Relaxed structures: MgO

One point defect at a time was put into MgO: O interstitial; Mg interstitial; H interstitial. The perfect cell has 36 atoms. Its lattice was held, and the atoms relaxed.

A neutral O interstitial in MgO (P63mc), 36-atom cell, relaxed in PBEsol:
37
Lattice="4.9527 -2.8594 5.0255 0 -5.7188 -5.0255 4.9527 2.8594 -5.0255" pbc="T T T"
O 3.335 -3.787 -7.984
O 6.604 -3.826 -8.03
O 4.96 -0.956 -8.023
O 3.304 -1.955 -5.55
O 1.651 -4.784 -5.547
O 4.932 -4.749 -5.502
O 8.276 -4.749 -5.502
O 6.604 -1.9 -5.474
O 4.924 0.969 -5.532
Mg 4.907 -0.937 -5.076
Mg 3.293 -3.844 -5.014
Mg 6.604 -3.843 -5.037
O 4.905 -0.927 -3.118
O 8.302 -0.927 -3.118
O 4.92 -6.646 -2.958
O 3.295 -3.815 -2.998
O 6.604 -3.805 -3.035
O 1.651 -1.043 -2.926
Mg 6.604 -1.865 -2.835
Mg 1.651 -4.779 -2.476
Mg 4.959 -4.757 -2.501
Mg 8.248 -4.757 -2.501
Mg 3.337 -1.91 -2.478
Mg 4.953 0.936 -2.472
O 6.604 -1.281 -0.942
O 4.95 -4.814 -0.525
O 3.33 -1.891 -0.507
Mg 3.348 -3.796 -0.05
Mg 4.961 -6.703 0.011
Mg 1.651 -0.968 0.001
Mg 6.604 -4.093 0.13
Mg 4.917 -0.916 0.088
Mg 8.29 -0.916 0.088
O 6.604 -2.191 0.238
Mg 4.917 -4.77 2.548
Mg 6.604 -1.926 2.462
Mg 3.301 -1.924 2.554

A neutral Mg interstitial in MgO (P63mc), 36-atom cell, relaxed in PBEsol:
37
Lattice="4.9527 -2.8594 5.0255 0 -5.7188 -5.0255 4.9527 2.8594 -5.0255" pbc="T T T"
O 3.352 -3.83 -8.073
O 6.663 -3.795 -8.065
O 5.037 -0.91 -8.073
O 3.463 -1.948 -5.645
O 4.986 -4.602 -5.541
O 6.523 -1.94 -5.541
O 1.704 -4.705 -5.424
O 8.307 -4.744 -5.445
O 4.971 0.954 -5.424
Mg 6.653 -3.789 -4.946
Mg 3.339 -3.745 -4.942
Mg 4.958 -0.942 -4.942
O 3.314 -3.773 -2.932
O 6.681 -3.806 -2.873
O 1.563 -0.851 -2.912
O 4.969 -0.906 -2.932
Mg 8.428 -4.815 -2.65
Mg 4.94 -4.839 -2.617
Mg 6.705 -1.781 -2.617
Mg 1.657 -4.78 -2.54
Mg 3.257 -1.829 -2.546
Mg 5.013 1.033 -2.54
Mg 6.805 -3.877 -0.785
O 5.005 -4.6 -0.522
O 6.531 -1.957 -0.522
O 3.381 -1.9 -0.528
Mg 3.17 -3.842 -0.293
Mg 4.957 -0.747 -0.293
Mg 5.006 -6.56 0.03
Mg 8.229 -0.978 0.03
Mg 1.7 -0.93 0.015
Mg 5.173 -2.935 0.903
O 3.494 -3.724 1.825
O 5.017 -1.087 1.825
Mg 3.296 -1.852 2.614
Mg 4.971 -4.847 2.689
Mg 6.728 -1.804 2.689

A neutral H interstitial in MgO (P63mc), 36-atom cell, relaxed in PBEsol:
37
Lattice="4.9527 -2.8594 5.0255 0 -5.7188 -5.0255 4.9527 2.8594 -5.0255" pbc="T T T"
O 3.287 -3.803 -7.981
O 6.604 -3.805 -7.95
O 4.944 -0.947 -7.937
O 4.923 -4.781 -5.515
O 8.284 -4.781 -5.515
O 3.26 -1.931 -5.504
O 4.942 1.005 -5.505
O 1.651 -4.759 -5.429
O 6.604 -1.889 -5.375
Mg 6.604 -3.896 -5.097
Mg 4.855 -0.894 -5.107
Mg 3.304 -3.818 -4.933
Mg 6.604 -1.865 -3.266
O 6.604 -3.801 -3.081
O 4.923 -0.921 -3.099
O 8.284 -0.921 -3.099
O 4.968 -6.663 -2.955
O 3.311 -3.806 -2.912
O 1.651 -0.956 -2.909
Mg 4.993 -4.755 -2.463
Mg 8.214 -4.755 -2.463
Mg 3.331 -1.878 -2.457
Mg 4.936 0.944 -2.476
Mg 1.651 -4.757 -2.429
H 6.604 -2.141 -1.195
O 4.994 -4.79 -0.479
O 3.312 -1.854 -0.479
O 6.604 -1.945 -0.226
Mg 3.399 -3.754 -0.081
Mg 4.95 -6.677 0.092
Mg 1.651 -0.946 0.079
Mg 4.898 -0.908 0.114
Mg 8.309 -0.908 0.114
Mg 6.604 -3.932 0.175
Mg 3.319 -1.916 2.55
Mg 4.924 -4.737 2.568
Mg 6.604 -1.903 2.632
